Relaxed structures: Ba2CuO3

A uniaxial stress strained Ba2CuO3 along [010]. Positive strain is tensile. The atoms and the rest of the lattice relaxed, so that the only stress is the imposed one.

Ba2CuO3 (Immm), relaxed in r2SCAN (VASP):
{"group": "Immm", "cell": {"a": 3.798, "b": 4.116, "c": 13.067}, "sites": [["Ba", "4i", 0, 0, 0.3546], ["Cu", "2a", 0, 0, 0], ["O", "2d", 0, 0.5, 0], ["O", "4i", 0, 0, 0.1471]]}

Ba2CuO3 (Immm), -2.4% uniaxial strain along [010], relaxed in r2SCAN (VASP):
{"group": "Immm", "cell": {"a": 3.829, "b": 4.017, "c": 13.15}, "sites": [["Ba", "4i", 0, 0, 0.3547], ["Cu", "2a", 0, 0, 0], ["O", "2d", 0, 0.5, 0], ["O", "4i", 0, 0, 0.1476]]}

Ba2CuO3 (Immm), -2.4% uniaxial strain along [010], relaxed in PBEsol (VASP):
{"group": "Immm", "cell": {"a": 3.795, "b": 3.989, "c": 12.994}, "sites": [["Ba", "4i", 0, 0, 0.3545], ["Cu", "2a", 0, 0, 0], ["O", "2d", 0, 0.5, 0], ["O", "4i", 0, 0, 0.1485]]}

Ba2CuO3 (Immm), -1.2% uniaxial strain along [010], relaxed in r2SCAN (VASP):
{"group": "Immm", "cell": {"a": 3.813, "b": 4.066, "c": 13.107}, "sites": [["Ba", "4i", 0, 0, 0.3547], ["Cu", "2a", 0, 0, 0], ["O", "2d", 0, 0.5, 0], ["O", "4i", 0, 0, 0.1473]]}

Ba2CuO3 (Immm), -1.2% uniaxial strain along [010], relaxed in PBEsol (VASP):
{"group": "Immm", "cell": {"a": 3.778, "b": 4.038, "c": 12.956}, "sites": [["Ba", "4i", 0, 0, 0.3545], ["Cu", "2a", 0, 0, 0], ["O", "2d", 0, 0.5, 0], ["O", "4i", 0, 0, 0.1482]]}

Ba2CuO3 (Immm), +1.2% uniaxial strain along [010], relaxed in r2SCAN (VASP):
{"group": "Immm", "cell": {"a": 3.784, "b": 4.165, "c": 13.028}, "sites": [["Ba", "4i", 0, 0, 0.3545], ["Cu", "2a", 0, 0, 0], ["O", "2d", 0, 0.5, 0], ["O", "4i", 0, 0, 0.1469]]}

Ba2CuO3 (Immm), +1.2% uniaxial strain along [010], relaxed in PBEsol (VASP):
{"group": "Immm", "cell": {"a": 3.749, "b": 4.136, "c": 12.881}, "sites": [["Ba", "4i", 0, 0, 0.3543], ["Cu", "2a", 0, 0, 0], ["O", "2d", 0, 0.5, 0], ["O", "4i", 0, 0, 0.1478]]}

Ba2CuO3 (Immm), +2.4% uniaxial strain along [010], relaxed in r2SCAN (VASP):
{"group": "Immm", "cell": {"a": 3.772, "b": 4.214, "c": 12.988}, "sites": [["Ba", "4i", 0, 0, 0.3544], ["Cu", "2a", 0, 0, 0], ["O", "2d", 0, 0.5, 0], ["O", "4i", 0, 0, 0.1468]]}

Ba2CuO3 (Immm), +2.4% uniaxial strain along [010], relaxed in PBEsol (VASP):
{"group": "Immm", "cell": {"a": 3.736, "b": 4.185, "c": 12.844}, "sites": [["Ba", "4i", 0, 0, 0.3541], ["Cu", "2a", 0, 0, 0], ["O", "2d", 0, 0.5, 0], ["O", "4i", 0, 0, 0.1476]]}

Ba2CuO3 (Immm), +2.4% uniaxial strain along [010], other dimensions held, relaxed in r2SCAN (VASP):
{"group": "Immm", "cell": {"a": 3.797, "b": 4.214, "c": 13.068}, "sites": [["Ba", "4i", 0, 0, 0.3547], ["Cu", "2a", 0, 0, 0], ["O", "2d", 0, 0.5, 0], ["O", "4i", 0, 0, 0.1464]]}

Ba2CuO3 (Immm), +2.4% uniaxial strain along [010], other dimensions held, relaxed in PBEsol (VASP):
{"group": "Immm", "cell": {"a": 3.763, "b": 4.185, "c": 12.918}, "sites": [["Ba", "4i", 0, 0, 0.3545], ["Cu", "2a", 0, 0, 0], ["O", "2d", 0, 0.5, 0], ["O", "4i", 0, 0, 0.1473]]}
